Relaxed structures: InGaAsSb

In InGaAsSb, a fraction x of the Ga atoms was replaced by Al. Every composition used one cell of 12 atoms with 3 of these sites, and the atoms and the lattice relaxed.

InAlAsSb (P3m1), relaxed in PBEsol (VASP):
{"group": "P3m1", "cell": {"a": 4.293, "c": 7.139}, "sites": [["Al", "1a", 0, 0, 0.4836], ["As", "1b", "1/3", "2/3", 0.3893], ["In", "1b", "1/3", "2/3", 0.0197], ["Sb", "1a", 0, 0, 0.8572]]}
